Relaxed structures: Pb4Sn4S7Se

In Pb4Sn4S7Se, one Sn atom in 8 (site 1 of 4) was replaced by Ga or Sb. All runs used one cell of 32 atoms, in which the atoms and the lattice relaxed.

Pb4Sn4S7Se (Pm), relaxed in PBEsol:
{"group": "Pm", "cell": {"a": 8.265, "b": 4.134, "c": 11.7, "beta": 90.06}, "sites": [["Pb", "1a", 0.0068, 0, 0.9984], ["Pb", "1a", 0.4989, 0, 0.4988], ["Pb", "1b", 0.2508, 0.5, 0.2508], ["Pb", "1b", 0.751, 0.5, 0.7464], ["S", "1a", 0.0067, 0, 0.7506], ["S", "1a", 0.4937, 0, 0.7565], ["S", "1a", 0.5052, 0, 0.2523], ["S", "1a", 0.9945, 0, 0.2579], ["S", "1b", 0.244, 0.5, 0.4999], ["S", "1b", 0.2567, 0.5, 0.9936], ["S", "1b", 0.7558, 0.5, 0.495], ["Se", "1b", 0.7446, 0.5, 0.0012], ["Sn", "1a", 0.0007, 0, 0.497], ["Sn", "1a", 0.4921, 0, 0.9961], ["Sn", "1b", 0.2491, 0.5, 0.7499], ["Sn", "1b", 0.7493, 0.5, 0.2557]]}

Ga substituting for Sn (site 1 of 4) in Pb4Sn4S7Se (Pm), 1 in 8, relaxed in PBEsol:
32
Lattice="0 -8.2153 0 8.23 0 0.0002 -0.01 4.1077 11.6772" pbc="T T T"
Se 6.126 -6.161 0.025
Sn 4.048 -4.108 0.009
Se 6.126 -2.054 0.025
Pb 0.058 0 0.028
S 4.148 -4.108 2.887
S 4.163 0 2.905
Pb 2.049 -6.169 2.964
Sn 6.191 -6.176 3.006
S 8.182 -4.108 2.974
Pb 2.049 -2.046 2.964
Sn 6.191 -2.039 3.006
S 8.168 0 2.954
S 6.223 -6.167 5.789
Sn -0.003 -4.108 5.834
Pb 4.104 -4.108 5.835
S 6.223 -2.049 5.789
Ga 0.001 0 5.832
Pb 4.106 0 5.836
S 1.993 -2.045 5.889
S 1.993 2.045 5.889
S 0.032 -4.108 8.714
Sn 2.033 -2.04 8.694
Pb 6.179 -2.046 8.681
S 0.053 0 8.73
Sn 2.033 2.04 8.694
Pb 6.179 2.046 8.681
S 4.059 -4.108 8.806
S 4.04 0 8.794
Sn 4.04 -4.108 11.647
Pb 0.054 0 11.634
S 2.108 -2.053 11.662
S 2.108 2.053 11.662

Ga substituting for Sn (site 1 of 4) in Pb4Sn4S7Se (Pm), 1 in 8, relaxed in HSE06 (doubtful: this method may have relaxed the cell to another structure than the given one):
32
Lattice="0 -8.3231 0 8.4335 0 0.0477 0.0571 4.1615 11.8323" pbc="T T T"
Se 6.299 -6.261 0.043
Se 6.299 -2.062 0.043
S 2.188 -6.203 0.085
S 2.188 -2.12 0.085
Pb 2.126 -6.189 2.985
S 0.099 -4.162 3.023
S 4.105 -4.162 3.017
Pb 2.126 -2.134 2.985
S 8.254 0 3.022
Sn 6.361 -6.367 3.067
Sn 6.361 -1.956 3.067
S 4.414 0 3.076
S 6.44 -6.135 5.872
Pb 4.218 -4.162 5.894
Sn 8.316 -4.162 5.883
S 6.44 -2.188 5.872
Ga 0.125 0 5.908
Pb 4.21 0 5.943
S 2.185 -1.987 6.041
S 2.185 1.987 6.041
Pb 6.386 -2.141 8.824
Sn 2.118 -1.973 8.764
Sn 2.118 1.973 8.764
Pb 6.386 2.141 8.824
S 8.351 -4.162 8.879
S 0.206 0 8.872
S 4.344 -4.162 8.997
S 4.042 0 9.013
Sn 4.227 -4.162 11.714
Pb 0.071 -4.162 11.789
Pb 0.108 0 11.8
Sn 4.118 0 11.839

Sb substituting for Sn (site 1 of 4) in Pb4Sn4S7Se (Pm), 1 in 8, relaxed in PBEsol:
32
Lattice="0 -8.2675 0 8.2809 0 -0.0162 -0.0332 4.1338 11.684" pbc="T T T"
Se 6.176 -6.206 0.029
Se 6.176 -2.061 0.029
Pb 2.071 -6.196 2.905
Sn 6.184 -6.199 2.94
S 4.15 -4.134 2.916
S 8.247 -4.134 2.943
Pb 2.071 -2.072 2.905
Sn 6.184 -2.068 2.94
S 4.195 0 2.9
S 8.196 0 3.066
Sn 0.023 -4.134 5.815
Pb 4.081 -4.134 5.835
S 6.341 -1.964 5.804
Pb 4.097 0 5.83
Sb 8.198 0 5.793
S 6.341 1.964 5.804
S 2.012 -6.184 5.869
S 2.012 -2.083 5.869
Pb 6.177 -2.069 8.722
S -0.013 0 8.654
Pb 6.177 2.069 8.722
S 0.041 -4.134 8.761
S 4.021 -4.134 8.795
Sn 2.043 -2.07 8.757
S 4.07 0 8.801
Sn 2.043 2.07 8.757
Pb 0.029 -4.134 11.645
S 2.094 -2.06 11.642
Sn 4.034 0 11.64
S 2.094 2.06 11.642
Sn 4.033 -4.134 11.667
Pb 0.018 0 11.675

Sb substituting for Sn (site 1 of 4) in Pb4Sn4S7Se (Pm), 1 in 8, relaxed in HSE06 (doubtful: this method may have relaxed the cell to another structure than the given one):
32
Lattice="0 -8.4173 0 8.4834 0 0.042 0.0489 4.2087 12.0808" pbc="T T T"
Se 6.297 -6.409 0.05
Se 6.297 -2.008 0.05
Pb 2.133 -6.253 3.046
Pb 2.133 -2.165 3.046
Sn 6.269 -6.366 3.101
Sn 6.269 -2.051 3.101
S 0.155 -4.209 3.201
S 4.312 -4.209 3.171
S 4.462 0 3.232
S 8.436 0 3.379
S 2.199 -6.154 5.828
Sn 0.243 -4.209 5.847
S 2.199 -2.263 5.828
Pb 4.182 -4.209 5.944
Sb 8.237 0 5.889
S 6.536 -1.851 6.006
Pb 4.199 0 6.036
S 6.536 1.851 6.006
Pb 6.418 -2.022 9.118
Pb 6.418 2.022 9.118
Sn 2.128 -2.225 9.186
S 8.368 0 9.247
Sn 2.128 2.225 9.186
S 0.241 -4.209 9.311
S 4.076 -4.209 9.324
S 4.422 0 9.25
S 2.192 -1.99 11.829
S 2.192 1.99 11.829
Sn 4.148 0 11.902
Sn 4.207 -4.209 11.982
Pb 8.526 0 12.021
Pb 0.054 -4.209 12.063
